Relaxed structures: MgCdHg2Te4

A uniaxial stress strained MgCdHg2Te4 along [001]. Positive strain is tensile. Indices refer to the conventional cell of the ordered crystal (Pmm2). On the tetragonal axes of the simpler crystal in which Mg and Cd aren't told apart, [001] is of the type <001>. The atoms and the rest of the lattice relaxed, so that the only stress is the imposed one.

MgCdHg2Te4 (Pmm2), -1.5% uniaxial strain along [001], relaxed in r2SCAN (VASP):
{"group": "Pmm2", "cell": {"a": 4.669, "b": 9.328, "c": 6.41}, "sites": [["Cd", "1d", 0.5, 0.5, 0.5013], ["Hg", "2g", 0, 0.2482, 0.9998], ["Mg", "1c", 0.5, 0, 0.4982], ["Te", "1a", 0, 0, 0.2596], ["Te", "1b", 0, 0.5, 0.2499], ["Te", "2h", 0.5, 0.2467, 0.7457]]}

MgCdHg2Te4 (Pmm2), -1.5% uniaxial strain along [001], relaxed in PBE (VASP):
{"group": "Pmm2", "cell": {"a": 4.715, "b": 9.419, "c": 6.478}, "sites": [["Cd", "1d", 0.5, 0.5, 0.5007], ["Hg", "2g", 0, 0.2479, 0.9999], ["Mg", "1c", 0.5, 0, 0.4988], ["Te", "1a", 0, 0, 0.2605], ["Te", "1b", 0, 0.5, 0.2499], ["Te", "2h", 0.5, 0.2468, 0.7452]]}

MgCdHg2Te4 (Pmm2), -0.75% uniaxial strain along [001], relaxed in r2SCAN (VASP):
{"group": "Pmm2", "cell": {"a": 4.655, "b": 9.3, "c": 6.459}, "sites": [["Cd", "1d", 0.5, 0.5, 0.5013], ["Hg", "2g", 0, 0.2483, 0.9998], ["Mg", "1c", 0.5, 0, 0.4982], ["Te", "1a", 0, 0, 0.2593], ["Te", "1b", 0, 0.5, 0.2499], ["Te", "2h", 0.5, 0.2466, 0.7458]]}

MgCdHg2Te4 (Pmm2), -0.75% uniaxial strain along [001], relaxed in PBE (VASP):
{"group": "Pmm2", "cell": {"a": 4.701, "b": 9.392, "c": 6.527}, "sites": [["Cd", "1d", 0.5, 0.5, 0.5008], ["Hg", "2g", 0, 0.2479, 0.9999], ["Mg", "1c", 0.5, 0, 0.4987], ["Te", "1a", 0, 0, 0.2602], ["Te", "1b", 0, 0.5, 0.25], ["Te", "2h", 0.5, 0.2467, 0.7453]]}

MgCdHg2Te4 (Pmm2), +0.75% uniaxial strain along [001], relaxed in r2SCAN (VASP):
{"group": "Pmm2", "cell": {"a": 4.627, "b": 9.244, "c": 6.556}, "sites": [["Cd", "1d", 0.5, 0.5, 0.5014], ["Hg", "2g", 0, 0.2484, 0.9999], ["Mg", "1c", 0.5, 0, 0.4981], ["Te", "1a", 0, 0, 0.2587], ["Te", "1b", 0, 0.5, 0.2499], ["Te", "2h", 0.5, 0.2466, 0.746]]}

MgCdHg2Te4 (Pmm2), +0.75% uniaxial strain along [001], relaxed in PBE (VASP):
{"group": "Pmm2", "cell": {"a": 4.674, "b": 9.337, "c": 6.626}, "sites": [["Cd", "1d", 0.5, 0.5, 0.501], ["Hg", "2g", 0, 0.2481, 0.9998], ["Mg", "1c", 0.5, 0, 0.4985], ["Te", "1a", 0, 0, 0.2596], ["Te", "1b", 0, 0.5, 0.2501], ["Te", "2h", 0.5, 0.2466, 0.7456]]}

MgCdHg2Te4 (Pmm2), +1.5% uniaxial strain along [001], relaxed in r2SCAN (VASP):
{"group": "Pmm2", "cell": {"a": 4.614, "b": 9.217, "c": 6.605}, "sites": [["Cd", "1d", 0.5, 0.5, 0.5015], ["Hg", "2g", 0, 0.2485, 0.9999], ["Mg", "1c", 0.5, 0, 0.4981], ["Te", "1a", 0, 0, 0.2585], ["Te", "1b", 0, 0.5, 0.2499], ["Te", "2h", 0.5, 0.2466, 0.7462]]}

MgCdHg2Te4 (Pmm2), +1.5% uniaxial strain along [001], relaxed in PBE (VASP):
{"group": "Pmm2", "cell": {"a": 4.66, "b": 9.31, "c": 6.675}, "sites": [["Cd", "1d", 0.5, 0.5, 0.5011], ["Hg", "2g", 0, 0.2482, 0.9998], ["Mg", "1c", 0.5, 0, 0.4984], ["Te", "1a", 0, 0, 0.2593], ["Te", "1b", 0, 0.5, 0.2501], ["Te", "2h", 0.5, 0.2466, 0.7457]]}

MgCdHg2Te4 (Pmm2), +1.5% uniaxial strain along [001], other dimensions held, relaxed in r2SCAN (VASP):
{"group": "Pmm2", "cell": {"a": 4.641, "b": 9.272, "c": 6.605}, "sites": [["Cd", "1d", 0.5, 0.5, 0.5013], ["Hg", "2g", 0, 0.2485, 0.9999], ["Mg", "1c", 0.5, 0, 0.4982], ["Te", "1a", 0, 0, 0.2584], ["Te", "1b", 0, 0.5, 0.25], ["Te", "2h", 0.5, 0.2467, 0.7462]]}

MgCdHg2Te4 (Pmm2), +1.5% uniaxial strain along [001], other dimensions held, relaxed in PBE (VASP):
{"group": "Pmm2", "cell": {"a": 4.687, "b": 9.364, "c": 6.675}, "sites": [["Cd", "1d", 0.5, 0.5, 0.5009], ["Hg", "2g", 0, 0.2482, 0.9999], ["Mg", "1c", 0.5, 0, 0.4986], ["Te", "1a", 0, 0, 0.2592], ["Te", "1b", 0, 0.5, 0.2501], ["Te", "2h", 0.5, 0.2468, 0.7457]]}
